Orthorhombic Mg2CuZnO4 from first principles

Mg2CuZnO4 was modelled from Mg2CdZnO4 (Amm2; itself made from ZnO by substitution) by replacing Cd by Cu.

PBE: plane-wave DFT (VASP), gave the structure
MACE-MPA-0: machine-learned potential, relaxed for itself

Computing times, on virtual CPUs of a shared Intel Xeon (Granite Rapids) server
Method | k-points | One run
PBE (VASP) | 11×7×7 | not given
r2SCAN (our DFT code) | 11×7×7 | 3.4 min on 8 CPUs
HSE06 (our DFT code) | 6×4×4 | 2.3 min on 8 CPUs
MACE-MPA-0 | n/a | under 1 s on 1 CPU
One run is the wall time to compute the 8-atom cell from scratch, at fixed geometry with those k-points, plus any analysis of its bands, orbitals and charges, which differs between methods.

The density of states is a broadened average over interpolated bands, and can be 20% or more from the value at the Fermi level itself. Bulk Mg2CuZnO4 was computed with parallel spins. At its relaxed geometry under PBE, one antiparallel start ends about 55 meV per magnetic atom higher, and no other order was tried.

data_Mg2CuZnO4
_symmetry_space_group_name_H-M 'Amm2'
_symmetry_Int_Tables_number 38
_cell_length_a 3.302
_cell_length_b 7.879
_cell_length_c 7.822
_cell_angle_alpha 90
_cell_angle_beta 90
_cell_angle_gamma 90
loop_
_atom_site_label
_atom_site_fract_x
_atom_site_fract_y
_atom_site_fract_z
O1 0.5 0 0.8176
O2 0.5 0 0.1784
O3 0 0.1844 0.4984
Mg1 0.5 0.1838 0.0006
Zn1 0 0 0.3198
Cu1 0 0 0.6861

At 0 K, MACE-MPA-0 finds no imaginary vibration in a supercell of 16 atoms.

Property | PBE | MACE-MPA-0
Formation energy (eV/atom) | −1.736 | −1.866
Spin moment per atom (μB) | 0.12 | n/a
Volume per atom (Å³) | 12.72 | 12.74
Bulk modulus (GPa) | n/a | 107
Density of states at E_F (states/eV per atom) | 0.47 | n/a

It has no band gap in PBE, and the states at the Fermi level are mainly Cu d and O p.

A sample of this composition has been made, with a cell that fits Fm-3m (Sun et al., 2024).